Relaxed structures: IrPd

Films of IrPd with (110) faces were cut to different thicknesses. Each has the bulk's composition, and bare surfaces. Indices refer to the conventional cell of the ordered crystal (P4/mmm). On the cubic axes of the simpler crystal in which Ir and Pd aren't told apart, (110) is of the type {100}. The in-plane lattice was held at the bulk's, and all atoms relaxed.

The (110) surface of IrPd (P4/mmm), 3.9 Å film, relaxed in PBE (GPAW):
4
Lattice="3.9227 0 0 0 3.8813 0 0 0 14.9432" pbc="T T F"
Pd 1.961 0 6.422
Ir 0 1.941 6.697
Ir 0 0 8.246
Pd 1.961 1.941 8.522

The (110) surface of IrPd (P4/mmm), 5.8 Å film, relaxed in PBE (GPAW):
6
Lattice="3.9227 0 0 0 3.8813 0 0 0 16.8865" pbc="T T F"
Pd 1.961 0 6.479
Ir 0 1.941 6.649
Ir 0 0 8.443
Pd 1.961 1.941 8.443
Ir 0 1.941 10.237
Pd 1.961 0 10.408

The (110) surface of IrPd (P4/mmm), 7.8 Å film, relaxed in PBE (GPAW):
8
Lattice="3.9227 0 0 0 3.8813 0 0 0 18.8297" pbc="T T F"
Pd 1.961 0 6.447
Ir 0 1.941 6.659
Ir 0 0 8.412
Pd 1.961 1.941 8.458
Pd 1.961 0 10.371
Ir 0 1.941 10.418
Ir 0 0 12.171
Pd 1.961 1.941 12.383

The (110) surface of IrPd (P4/mmm), 9.7 Å film, relaxed in PBE (GPAW):
10
Lattice="3.9227 0 0 0 3.8813 0 0 0 20.7729" pbc="T T F"
Pd 1.961 0 6.438
Ir 0 1.941 6.659
Ir 0 0 8.405
Pd 1.961 1.941 8.446
Pd 1.961 0 10.386
Ir 0 1.941 10.386
Pd 1.961 1.941 12.327
Ir 0 0 12.367
Ir 0 1.941 14.114
Pd 1.961 0 14.335
